Ag3PS4 (P-43m)

Ag3PS4 was derived from Cu3PS4 (P-43m) by replacing Cu by Ag.

How was it computed?
Quantum ESPRESSO relaxed the cell in PBEsol, with GBRV 1.5 ultrasoft PBEsol pseudopotentials, cutoffs of 50 Ry for the orbitals and 400 Ry for the density, and Gaussian smearing of 0.1 eV. That geometry also served for the hybrid HSE06 (VASP). A copy was also relaxed with the machine-learned potential PET-OMAD-S.

Computing times, on virtual CPUs of a shared AMD EPYC server
Method | k-points | One run
PBEsol (Quantum ESPRESSO) | 8×8×8 | 2 min on 8 CPUs
HSE06 (VASP) | 4×4×4 | not given
PET-OMAD-S | n/a | under 1 s on 1 CPU
One run is the wall time to compute the 8-atom cell from scratch, at fixed geometry with those k-points, plus any analysis of its bands, orbitals and charges, which differs between methods.

The formation energy's elemental references include orthorhombic P and the S8 molecule.

Where are the atoms?
Cubic, P-43m (No. 215), with a = 5.510 Å
P 1a (0, 0, 0)
S 4e (0.217, 0.217, 0.217)
Ag 3c (0, 1/2, 1/2)

Ag has 4 S at 2.51 Å; P has 4 S at 2.08 Å.

What does the calculation predict?
Band gap (eV): PBEsol gives 0.00, HSE06 gives 0.94
Formation energy (eV/atom): PBEsol gives −0.153, PET-OMAD-S gives −0.164
Volume per atom (Å³): PBEsol gives 20.91, PET-OMAD-S gives 20.89
Bulk modulus (GPa): PBEsol gives 66, PET-OMAD-S gives 64
Shear modulus (GPa): PBEsol gives 15, PET-OMAD-S gives 19
Debye temperature from elasticity (K): PBEsol gives 213, PET-OMAD-S gives 240
Highest TO phonon at Γ (cm⁻¹): PBEsol gives 466, PET-OMAD-S gives 471

It has no band gap in PBEsol.

What has been measured?
A sample of this composition has been made, with a cell that fits Pmn21 (Yang et al., 2021).

What is known of its stability?
At 0 K, PBEsol finds no imaginary vibration at the zone centre, though local-orbital vdW-DF-cx in the program SIESTA finds it unstable, with imaginary vibration at the zone centre (down to 29i cm⁻¹).